Trigonal MgPr2Ni9 from first principles

The starting structure is Materials Project mp-1219964.

VASP relaxed the atoms and the lattice in PBE, with PBE PAW potentials (Mg, Ni_pv, Pr_3), a 520 eV cutoff, Gaussian smearing of 0.1 eV and 6×6×6 k-points along the computed cell's own vectors. The spins are collinear and spin–orbit coupling is left out, so no moment has an orbital part. An atom's moment is the part within a sphere round it, so the atoms' moments needn't add up to the cell's. In a test, a search of spin orders like the one below ended with antiparallel spins for three in four known antiferromagnets, and with parallel ones for seven in eight ferromagnets.

Computing times, on virtual CPUs of a shared server
Method | k-points | Work | Runs | Total CPU time
PBE (VASP) | 6×6×6 | 1 cell of 12 atoms, relaxed | 6 | 17 h
A total includes any relaxation, mostly from another method's geometry, and further runs for band edges, spin states, other properties or references, whose cells and meshes can differ.

The 4f electrons of Pr are frozen in the core, as in Pr³⁺, so no computed moment includes theirs. By Hund's rules the free ion has 3.2 μB, from spin and orbit together, and a crystal's field can lower that. The PBE formation energy is against the pure elements, each relaxed by the same method, and has no fitted corrections. In a test on known compounds, such values lay typically 0.05 eV per atom from measured enthalpies, and over 0.18 in one case of ten. It doesn't show whether the crystal is stable against other compounds.

The crystal is trigonal (R3m). Its 12-atom cell in POSCAR format:
MgPr2Ni9
1.0
-4.9865 0 0
2.4932 -4.3184 0
2.4932 1.4395 8.0511
Mg Ni Pr
1 9 2
Direct
0.7226 0.8613 0.584
0.6641 0.0809 0.2474
0.1664 0.5832 0.2474
0.6641 0.5832 0.2474
0.3335 0.9161 0.7509
0.8348 0.4174 0.7509
0.3335 0.4174 0.7509
0.0018 0.5009 0.5028
0.6668 0.3334 0.0002
0.3349 0.6674 0.0023
0.991 0.9955 0.9865
0.2863 0.1431 0.4294

Spin moments in μB, without the 4f electrons of Pr, in the same order of atoms:
PBE: 0.00 0.21 0.21 0.21 0.23 0.23 0.23 0.14 0.24 0.26 −0.03 −0.04

Property | Method and value
Net spin moment of the 12-atom cell, without the 4f electrons of Pr | PBE gives 1.69 μB
Formation energy | PBE gives −0.281 eV/atom
Volume | PBE gives 14.45 Å³ per atom

In PBE the state given has parallel spins, and no gap or one of under 0.1 eV. Its spins started with sizes of 1.5 μB on Ni. The crystal was first relaxed from a start with parallel spins, and two other patterns of signs were then tried at that geometry. The first state is the one given. The nearest other had no atom with a moment of 0.1 μB or more, with a net moment of 0.00 μB for this cell, and lay 4 meV per atom of Ni above it. So small a difference leaves the true order open. The relaxation kept the symmetry of the atoms and their starting spins. Any distortions of under 0.02 Å were then averaged out.